Relaxed structures: LaY2Co4Ga2

A uniaxial stress strained LaY2Co4Ga2 along [001]. Positive strain is tensile. Indices refer to the conventional cell of the ordered crystal (C2/m). The atoms and the rest of the lattice relaxed, so that the only stress is the imposed one.

LaY2Co4Ga2 (C2/m), spin-polarized, relaxed in PBEsol (VASP):
{"group": "C2/m", "cell": {"a": 9.809, "b": 4.056, "c": 7.972, "beta": 97.99}, "sites": [["Co", "4i", 0.0772, 0, 0.6219], ["Co", "4i", 0.2496, 0, 0.9206], ["Ga", "4i", 0.1743, 0.5, 0.7697], ["La", "2a", 0, 0, 0], ["Y", "4i", 0.1308, 0.5, 0.3792]]}

LaY2Co4Ga2 (C2/m), +0.75% uniaxial strain along [001], spin-polarized, relaxed in r2SCAN (VASP):
{"group": "C2/m", "cell": {"a": 10.24, "b": 4.175, "c": 8.063, "beta": 101.19}, "sites": [["Co", "4i", 0.0816, 0, 0.6245], ["Co", "4i", 0.2424, 0, 0.9221], ["Ga", "4i", 0.1751, 0.5, 0.7694], ["La", "2a", 0, 0, 0], ["Y", "4i", 0.1268, 0.5, 0.386]]}

LaY2Co4Ga2 (C2/m), +0.75% uniaxial strain along [001], spin-polarized, relaxed in PBEsol (VASP):
{"group": "C2/m", "cell": {"a": 9.778, "b": 4.048, "c": 8.031, "beta": 98.25}, "sites": [["Co", "4i", 0.0774, 0, 0.6219], ["Co", "4i", 0.2497, 0.5, 0.0793], ["Ga", "4i", 0.1749, 0.5, 0.7699], ["La", "2a", 0, 0, 0], ["Y", "4i", 0.1306, 0.5, 0.3795]]}

LaY2Co4Ga2 (C2/m), +1.5% uniaxial strain along [001], spin-polarized, relaxed in r2SCAN (VASP):
{"group": "C2/m", "cell": {"a": 10.213, "b": 4.169, "c": 8.124, "beta": 101.55}, "sites": [["Co", "4i", 0.0819, 0, 0.6244], ["Co", "4i", 0.2429, 0, 0.9223], ["Ga", "4i", 0.1758, 0.5, 0.7695], ["La", "2a", 0, 0, 0], ["Y", "4i", 0.1265, 0.5, 0.3865]]}

LaY2Co4Ga2 (C2/m), +1.5% uniaxial strain along [001], spin-polarized, relaxed in PBEsol (VASP):
{"group": "C2/m", "cell": {"a": 9.749, "b": 4.039, "c": 8.091, "beta": 98.51}, "sites": [["Co", "4i", 0.0775, 0, 0.6219], ["Co", "4i", 0.2492, 0.5, 0.0792], ["Ga", "4i", 0.1755, 0.5, 0.7702], ["La", "2a", 0, 0, 0], ["Y", "4i", 0.1304, 0.5, 0.3798]]}

LaY2Co4Ga2 (C2/m), +2.25% uniaxial strain along [001], spin-polarized, relaxed in r2SCAN (VASP):
{"group": "C2/m", "cell": {"a": 10.188, "b": 4.163, "c": 8.185, "beta": 101.88}, "sites": [["Co", "4i", 0.082, 0, 0.6242], ["Co", "4i", 0.2432, 0, 0.9226], ["Ga", "4i", 0.1765, 0.5, 0.7695], ["La", "2a", 0, 0, 0], ["Y", "4i", 0.1265, 0.5, 0.3869]]}

LaY2Co4Ga2 (C2/m), +2.25% uniaxial strain along [001], spin-polarized, relaxed in PBEsol (VASP):
{"group": "C2/m", "cell": {"a": 9.722, "b": 4.031, "c": 8.151, "beta": 98.76}, "sites": [["Co", "4i", 0.0777, 0, 0.6218], ["Co", "4i", 0.2486, 0.5, 0.0791], ["Ga", "4i", 0.1761, 0.5, 0.7704], ["La", "2a", 0, 0, 0], ["Y", "4i", 0.1302, 0.5, 0.38]]}

LaY2Co4Ga2 (C2/m), +2.25% uniaxial strain along [001], other dimensions held, spin-polarized, relaxed in r2SCAN (VASP):
{"group": "C2/m", "cell": {"a": 10.276, "b": 4.181, "c": 8.182, "beta": 101.03}, "sites": [["Co", "4i", 0.081, 0, 0.6237], ["Co", "4i", 0.2421, 0, 0.9231], ["Ga", "4i", 0.1747, 0.5, 0.7701], ["La", "2a", 0, 0, 0], ["Y", "4i", 0.1273, 0.5, 0.387]]}

LaY2Co4Ga2 (C2/m), +2.25% uniaxial strain along [001], other dimensions held, spin-polarized, relaxed in PBEsol (VASP):
{"group": "C2/m", "cell": {"a": 9.813, "b": 4.056, "c": 8.151, "beta": 98.16}, "sites": [["Co", "4i", 0.0772, 0, 0.6214], ["Co", "4i", 0.2497, 0, 0.9213], ["Ga", "4i", 0.1748, 0.5, 0.7708], ["La", "2a", 0, 0, 0], ["Y", "4i", 0.1307, 0.5, 0.3802]]}
